Relaxed structures: Ni3Al5

One point defect at a time was put into Ni3Al5: Al vacancy (next to 6 Al and 6 Ni); Al vacancy (next to 7 Al and 5 Ni); Ni vacancy (site 1 of 2). The perfect cell has 32 atoms. Its lattice was held, and the atoms relaxed.

A neutral Al vacancy (next to 6 Al and 6 Ni) in Ni3Al5 (C2/m), 32-atom cell, relaxed in PBEsol:
{"group": "C2/m", "cell": {"a": 8.797, "b": 10.831, "c": 9.319, "beta": 111.45}, "sites": [["Al", "2d", 0, 0.5, 0.5], ["Al", "4g", 0, 0.2514, 0], ["Al", "4i", 0.2322, 0, 0.2451], ["Al", "4i", 0.2493, 0, 0.7509], ["Al", "8j", 0.2219, 0.1276, 0.4923], ["Al", "8j", 0.2313, 0.2503, 0.7406], ["Al", "8j", 0.2473, 0.3809, 0.9974], ["Ni", "2a", 0, 0, 0], ["Ni", "2b", 0, 0.5, 0], ["Ni", "4h", 0, 0.2683, 0.5], ["Ni", "8j", 0.0017, 0.1329, 0.7641], ["Ni", "8j", 0.0034, 0.3784, 0.2509]]}

A neutral Al vacancy (next to 7 Al and 5 Ni) in Ni3Al5 (C2/m), 32-atom cell, relaxed in PBEsol:
31
Lattice="-1.5813 5.4156 4.1047 -1.5813 -5.4156 4.1047 9.319 0 -0.0613" pbc="T T T"
Al 4.684 0 -0.024
Al 3.904 -1.351 2.073
Al -0.685 -1.256 2.117
Al 6.277 0 2.132
Al -0.685 1.256 2.117
Al 3.904 1.351 2.073
Al 1.562 -2.587 2.226
Al 1.562 2.587 2.226
Al 2.287 0 3.763
Ni 5.397 -4.112 4.023
Ni 5.566 -1.436 4.032
Ni 5.566 1.436 4.032
Ni 5.397 4.112 4.023
Ni 0.816 -4.154 4.084
Al 7.709 -2.821 4.057
Ni 3.086 -2.562 4.081
Ni -1.511 0 4.119
Ni 3.086 2.562 4.081
Al 7.709 2.821 4.057
Ni 0.816 4.154 4.084
Ni 0.572 -1.626 4.256
Ni 0.572 1.626 4.256
Al 4.655 -2.719 5.941
Al 4.655 2.719 5.941
Al 0.005 0 6.029
Al 4.634 0 6.05
Al 2.298 -1.441 6.128
Al 2.298 1.441 6.128
Al -2.318 -1.287 6.155
Al -2.318 1.287 6.155
Ni 6.154 0 8.103

A neutral Ni vacancy (site 1 of 2) in Ni3Al5 (C2/m), 32-atom cell, relaxed in PBEsol:
{"group": "C2/m", "cell": {"a": 8.797, "b": 10.831, "c": 9.319, "beta": 111.45}, "sites": [["Al", "2c", 0, 0, 0.5], ["Al", "2d", 0, 0.5, 0.5], ["Al", "4g", 0, 0.2582, 0], ["Al", "4i", 0.2213, 0, 0.2382], ["Al", "4i", 0.2356, 0.5, 0.2428], ["Al", "8j", 0.238, 0.2529, 0.7446], ["Al", "8j", 0.245, 0.1195, 0.9991], ["Al", "8j", 0.249, 0.1303, 0.5011], ["Ni", "2b", 0, 0.5, 0], ["Ni", "4h", 0, 0.2548, 0.5], ["Ni", "8j", 0.0013, 0.3748, 0.2501], ["Ni", "8j", 0.004, 0.1272, 0.7453]]}
